Crystal record: CsCaBr2Cl (Cmmm)

This crystal was built from CsSrCl3 (P4/mbm) by replacing Sr by Ca, then replacing 66.7% of the Cl by Br in an ordered pattern.

Structure relaxed by r2SCAN in our DFT code. Also run on that structure: G0W0@r2SCAN (VASP). Relaxed separately: PBEsol (our DFT code).

Computing times, on virtual CPUs of a shared AMD EPYC server
Method | k-points | One run
r2SCAN (our DFT code) | 4×4×5 | 64 s on 1 CPU
PBEsol (our DFT code) | 4×4×5 | 39 s on 1 CPU
TASK (GPAW) | 4×4×5 | not given
HSE06 (VASP) | 2×2×3 | not given
DD-r2SCANH (VASP) | 2×2×3 | not given
G0W0@r2SCAN (VASP) | 2×2×3 | not given
evGW0@r2SCAN (VASP) | 2×2×2 | not given
G0W0+BSE (VASP) | 3×3×4 | not given
One run is the wall time to compute the 10-atom cell from scratch, at fixed geometry with those k-points, plus any analysis of its bands, orbitals and charges, which differs between methods. One run of DD-r2SCANH (VASP) leaves out the run for its permittivity. The time of a method with +BSE in its name includes its semilocal bands and screening, but not the run whose gap it borrows.

The G0W0@r2SCAN k-mesh misses a band edge, which was reached by a step of 0.13 eV along the r2SCAN bands. The formation energy's elemental references include the Br2 molecule.

The crystal is orthorhombic, Cmmm (No. 65), with a = 10.706 Å, b = 11.398 Å, c = 5.763 Å. Its sites are Br 4f (1/4, 1/4, 1/2), 4g (0.2806, 0, 0); Cl 4i (0, 0.2173, 0); Ca 4e (1/4, 1/4, 0); Cs 2c (0, 1/2, 1/2), 2d (0, 0, 1/2). Ca has 4 Br at 2.87 to 2.88 and 2 Cl at 2.70 Å.

Property | r2SCAN | G0W0@r2SCAN | PBEsol
Band gap (eV) | 5.37 | 7.36 | 4.67
Formation energy (eV/atom) | −2.452 | n/a | −2.202
Volume per atom (Å³) | 35.16 | n/a | 33.82
Bulk modulus (GPa) | n/a | n/a | 23
Harmonic-mean electron mass (m_e) | 0.685 | n/a | 0.446
Long-wavelength refractive index | 1.67 | n/a | 1.75

In r2SCAN the gap is indirect; the valence edge is mainly Br p. The self-consistent evGW0@r2SCAN in the program VASP gives a band gap of 7.52 eV. r2SCAN+D4+SOC in our DFT code has no result, as its dispersion term jumps near this geometry. Excitons were added by the Bethe-Salpeter equation (G0W0+BSE, in VASP), on PBEsol bands moved rigidly to the gap of G0W0@r2SCAN. In tests, such excitons' binding energies lay up to 35% above those of published calculations. The ions are held still. In a polar crystal their screening weakens the real binding, at times severalfold if it is well under 1 eV. The equation's k-mesh and limited bands can put its refractive index 5% off, or 10% near the absorption edge. Too narrow a borrowed gap puts the excitons too low by as much, and an index too high. In G0W0+BSE, the lowest direct exciton's binding energy is 0.85 eV and the mean refractive index at 589 nm is 1.76. The binding energy counts from the smallest direct gap, and that exciton is dark or weak.

At 0 K, r2SCAN finds a vibration that is very soft or unstable.